Relaxed structures: MoCoSi

Films of MoCoSi with (110) faces were cut to different thicknesses. Each has the bulk's composition, and bare surfaces. Indices refer to the conventional cell of the ordered crystal (F-43m). The in-plane lattice was held at the bulk's, and all atoms relaxed.

The (110) surface of MoCoSi (F-43m), 5.8 Å film, spin-polarized, relaxed in PBEsol (GPAW):
9
Lattice="5.4969 0 0 0 3.8869 0 0 0 16.8824" pbc="T T F"
Si 4.147 0 6.427
Mo 1.358 0 6.551
Co 2.704 1.943 6.636
Co 0.046 0 8.441
Si 1.374 1.943 8.441
Mo 4.15 1.943 8.441
Co 2.704 1.943 10.247
Mo 1.358 0 10.332
Si 4.147 0 10.455

The (110) surface of MoCoSi (F-43m), 7.8 Å film, spin-polarized, relaxed in PBEsol (GPAW):
12
Lattice="5.4969 0 0 0 3.8869 0 0 0 18.8236" pbc="T T F"
Si 4.16 0 6.383
Mo 1.335 0 6.564
Co 2.712 1.943 6.639
Si 1.373 1.943 8.445
Mo 4.147 1.943 8.39
Co 0.015 0 8.465
Mo 1.399 0 10.433
Si 4.121 0 10.379
Co 2.764 1.943 10.359
Co 5.46 0 12.185
Mo 4.083 1.943 12.26
Si 1.412 1.943 12.441

The (110) surface of MoCoSi (F-43m), 9.7 Å film, spin-polarized, relaxed in PBEsol (GPAW):
15
Lattice="5.4969 0 0 0 3.8869 0 0 0 20.7648" pbc="T T F"
Si 4.163 0 6.39
Mo 1.333 0 6.559
Co 2.714 1.943 6.643
Si 1.372 1.943 8.428
Mo 4.143 1.943 8.4
Co 0.02 0 8.485
Mo 1.386 0 10.382
Si 4.117 0 10.382
Co 2.738 1.943 10.382
Co 0.02 0 12.28
Si 1.372 1.943 12.337
Mo 4.143 1.943 12.365
Co 2.714 1.943 14.121
Mo 1.333 0 14.206
Si 4.163 0 14.375
